Relaxed structures: Cs3IrF6

In Cs3IrF6, one Cs atom in 9 (6-fold site) was replaced by K or Ba. All runs used one cell of 30 atoms, in which the atoms and the lattice relaxed.

Cs3IrF6 (C2/m), relaxed in PBEsol:
{"group": "C2/m", "cell": {"a": 11.251, "b": 6.422, "c": 6.959, "beta": 123.09}, "sites": [["Cs", "2a", 0, 0, 0], ["Cs", "4i", 0.2351, 0, 0.7279], ["F", "4i", 0.201, 0.5, 0.7769], ["F", "8j", 0.0448, 0.2811, 0.3416], ["Ir", "2d", 0, 0.5, 0.5]]}

K substituting for Cs (6-fold site) in Cs3IrF6 (C2/m), 1 in 9, relaxed in PBEsol:
{"group": "C2/m", "cell": {"a": 11.327, "b": 19.743, "c": 6.655, "beta": 124.94}, "sites": [["Cs", "4g", 0, 0.3258, 0], ["Cs", "4i", 0.2496, 0, 0.7559], ["Cs", "8j", 0.246, 0.3416, 0.7345], ["F", "4i", 0.2169, 0.5, 0.7416], ["F", "8j", 0.015, 0.4277, 0.3031], ["F", "8j", 0.0329, 0.0858, 0.3169], ["F", "8j", 0.0361, 0.2284, 0.3281], ["F", "8j", 0.2093, 0.1568, 0.7794], ["Ir", "2d", 0, 0.5, 0.5], ["Ir", "4h", 0, 0.1566, 0.5], ["K", "2a", 0, 0, 0]]}

K substituting for Cs (6-fold site) in Cs3IrF6 (C2/m), 1 in 9, relaxed in HSE06:
{"group": "C2/m", "cell": {"a": 11.537, "b": 20.256, "c": 6.674, "beta": 125.07}, "sites": [["Cs", "4g", 0, 0.3262, 0], ["Cs", "4i", 0.2481, 0.5, 0.2449], ["Cs", "8j", 0.2482, 0.1574, 0.2558], ["F", "4i", 0.2138, 0.5, 0.7364], ["F", "8j", 0.0137, 0.429, 0.3043], ["F", "8j", 0.0272, 0.0868, 0.3117], ["F", "8j", 0.0298, 0.2258, 0.3204], ["F", "8j", 0.2083, 0.156, 0.7663], ["Ir", "2d", 0, 0.5, 0.5], ["Ir", "4h", 0, 0.1561, 0.5], ["K", "2a", 0, 0, 0]]}

Ba substituting for Cs (6-fold site) in Cs3IrF6 (C2/m), 1 in 9, spin-polarized, relaxed in PBEsol:
{"group": "C2/m", "cell": {"a": 11.387, "b": 19.154, "c": 6.77, "beta": 122.16}, "sites": [["Ba", "2a", 0, 0, 0], ["Cs", "4g", 0, 0.3229, 0], ["Cs", "4i", 0.2327, 0.5, 0.245], ["Cs", "8j", 0.2231, 0.3417, 0.7129], ["F", "4i", 0.249, 0, 0.1654], ["F", "8j", 0.0111, 0.4246, 0.2985], ["F", "8j", 0.0475, 0.0853, 0.3318], ["F", "8j", 0.0486, 0.23, 0.3447], ["F", "8j", 0.1988, 0.1584, 0.7723], ["Ir", "2d", 0, 0.5, 0.5], ["Ir", "4h", 0, 0.1572, 0.5]]}

Ba substituting for Cs (6-fold site) in Cs3IrF6 (C2/m), 1 in 9, spin-polarized, relaxed in r2SCAN:
{"group": "C2/m", "cell": {"a": 11.499, "b": 19.351, "c": 6.82, "beta": 122.39}, "sites": [["Ba", "2a", 0, 0, 0], ["Cs", "4g", 0, 0.3234, 0], ["Cs", "4i", 0.2312, 0.5, 0.2417], ["Cs", "8j", 0.225, 0.3404, 0.7153], ["F", "4i", 0.2487, 0, 0.1682], ["F", "8j", 0.0103, 0.4247, 0.299], ["F", "8j", 0.0449, 0.0855, 0.3306], ["F", "8j", 0.0458, 0.2299, 0.3428], ["F", "8j", 0.1992, 0.1586, 0.7683], ["Ir", "2d", 0, 0.5, 0.5], ["Ir", "4h", 0, 0.1573, 0.5]]}
